Relaxed structures: ZrSiO4

In ZrSiO4, one Zr atom in 4 was replaced by V or Hf. All runs used one cell of 24 atoms, in which the atoms and the lattice relaxed.

V substituting for Zr in ZrSiO4 (I41/a), 1 in 4, spin-polarized, relaxed in PBEsol (Quantum ESPRESSO):
24
Lattice="-2.3497 -2.3493 -5.1405 2.3497 2.3493 -5.1405 4.6992 -4.6985 0" pbc="T T T"
Si 0 0 -10.273
O 3.494 -3.13 -8.538
O 1.205 -1.568 -8.538
Si 4.711 -2.381 -7.709
Si -0.012 -2.318 -7.709
O 0.759 -3.548 -6.909
O 3.94 -1.151 -6.909
O 5.416 -3.611 -6.843
O -0.716 -1.088 -6.843
O 3.123 -3.618 -5.914
O 1.576 -1.08 -5.914
Si 2.35 -2.349 -5.147
V 0 0 -5.142
O 5.797 -3.138 -4.355
O -1.098 -1.56 -4.355
O 1.135 -3.1 -4.319
O 3.564 -1.598 -4.319
O 3.601 -4.002 -3.411
O 1.098 -0.696 -3.411
Zr 4.703 -2.373 -2.571
Zr -0.004 -2.326 -2.571
O 3.933 -3.503 -0.836
O 0.767 -1.195 -0.836
Zr 2.35 -2.349 -0.002

Hf substituting for Zr in ZrSiO4 (I41/a), 1 in 4, relaxed in PBEsol (Quantum ESPRESSO):
24
Lattice="-2.3659 -2.3655 -5.2262 2.3659 2.3655 -5.2262 4.7316 -4.7309 0" pbc="T T T"
Si 0 0 -10.451
O 3.506 -3.121 -8.66
O 1.226 -1.61 -8.66
O 0.753 -3.591 -7.021
O 5.48 -3.599 -7.015
O -0.748 -1.132 -7.015
O 3.979 -1.14 -7.021
O 3.122 -3.598 -6.038
O 1.61 -1.133 -6.038
Si 2.366 -2.365 -5.228
Hf 0 0 -5.227
O 1.139 -3.118 -4.405
O 5.866 -3.123 -4.413
O -1.134 -1.608 -4.413
O 3.593 -1.613 -4.405
O 3.599 -3.985 -3.436
O 1.132 -0.746 -3.436
Si 2.369 -4.734 -2.613
Zr 0.001 -2.365 -2.613
Zr 4.731 -2.366 -2.613
Si 2.362 0.003 -2.613
O 3.977 -3.505 -0.822
O 0.754 -1.226 -0.822
Zr 2.366 -2.365 0
